Relaxed structures: Ga2AlN3

In Ga2AlN3, one N atom in 15 (next to 4 Ga) was replaced by P, S or Ge. All runs used one cell of 30 atoms, in which the atoms and the lattice relaxed.

P substituting for N (next to 4 Ga) in Ga2AlN3 (I-4m2), 1 in 15, relaxed in PBEsol (VASP):
{"group": "I-4", "cell": {"a": 7.157, "c": 13.489}, "sites": [["Al", "2b", 0, 0, 0.5], ["Al", "8g", 0.0951, 0.3015, 0.0023], ["Ga", "4e", 0, 0, 0.1649], ["Ga", "8g", 0.1068, 0.3048, 0.6645], ["Ga", "8g", 0.1126, 0.2732, 0.3448], ["N", "4f", 0, 0.5, 0.5779], ["N", "8g", 0.0869, 0.7977, 0.7494], ["N", "8g", 0.1044, 0.8042, 0.4236], ["N", "8g", 0.1052, 0.8065, 0.0765], ["P", "2c", 0, 0.5, 0.25]]}

S substituting for N (next to 4 Ga) in Ga2AlN3 (I-4m2), 1 in 15, spin-polarized, relaxed in PBEsol (VASP):
{"group": "I-4", "cell": {"a": 7.145, "c": 13.549}, "sites": [["Al", "2b", 0, 0, 0.5], ["Al", "8g", 0.0958, 0.3012, 0.0015], ["Ga", "4e", 0, 0, 0.1647], ["Ga", "8g", 0.1055, 0.3045, 0.6641], ["Ga", "8g", 0.1158, 0.2679, 0.3474], ["N", "4f", 0, 0.5, 0.5783], ["N", "8g", 0.0905, 0.7983, 0.7499], ["N", "8g", 0.1028, 0.8048, 0.0774], ["N", "8g", 0.1032, 0.8021, 0.4227], ["S", "2c", 0, 0.5, 0.25]]}

Ge substituting for N (next to 4 Ga) in Ga2AlN3 (I-4m2), 1 in 15, spin-polarized, relaxed in PBEsol (VASP):
{"group": "I-4", "cell": {"a": 7.216, "c": 13.415}, "sites": [["Al", "2d", 0, 0.5, 0.75], ["Al", "8g", 0.0941, 0.803, 0.2532], ["Ga", "4f", 0, 0.5, 0.0856], ["Ga", "8g", 0.1095, 0.8068, 0.9141], ["Ga", "8g", 0.1172, 0.7646, 0.5941], ["Ge", "2b", 0, 0, 0.5], ["N", "4e", 0, 0, 0.1726], ["N", "8g", 0.0795, 0.296, 0.0001], ["N", "8g", 0.1045, 0.3046, 0.6737], ["N", "8g", 0.1064, 0.3072, 0.3258]]}
